Relaxed structures: Mn4Ni3Pd

Biaxial strain was applied to Mn4Ni3Pd in the (111) plane. Positive strain is tensile. The atoms and the rest of the lattice relaxed, so that the only stress is the imposed one.

Mn4Ni3Pd (Im-3m), +1% biaxial strain in the (111) plane, spin-polarized, relaxed in LDA (Quantum ESPRESSO):
{"group": "R-3m", "cell": {"a": 8.166, "c": 4.926}, "sites": [["Mn", "3a", 0, 0, 0], ["Mn", "9e", 0, 0.5, 0], ["Ni", "9d", 0, 0.5, 0.5], ["Pd", "3b", 0, 0, 0.5]]}

Mn4Ni3Pd (Im-3m), +2% biaxial strain in the (111) plane, spin-polarized, relaxed in LDA (Quantum ESPRESSO):
{"group": "R-3m", "cell": {"a": 8.247, "c": 4.904}, "sites": [["Mn", "3a", 0, 0, 0], ["Mn", "9e", 0, 0.5, 0], ["Ni", "9d", 0, 0.5, 0.5], ["Pd", "3b", 0, 0, 0.5]]}

Mn4Ni3Pd (Im-3m), +3% biaxial strain in the (111) plane, spin-polarized, relaxed in LDA (Quantum ESPRESSO):
{"group": "R-3m", "cell": {"a": 8.328, "c": 9.769}, "sites": [["Mn", "3a", 0, 0, 0], ["Mn", "3b", 0, 0, 0.5], ["Mn", "9d", 0, 0.5, 0.5], ["Mn", "9e", 0, 0.5, 0], ["Ni", "18h", 0.0001, 0.5, 0.75], ["Pd", "6c", 0, 0, 0.25]]}

Mn4Ni3Pd (Im-3m), +3% biaxial strain in the (111) plane, other dimensions held, spin-polarized, relaxed in LDA (Quantum ESPRESSO):
{"group": "R-3m", "cell": {"a": 8.328, "c": 4.951}, "sites": [["Mn", "3a", 0, 0, 0], ["Mn", "9e", 0, 0.5, 0], ["Ni", "9d", 0, 0.5, 0.5], ["Pd", "3b", 0, 0, 0.5]]}
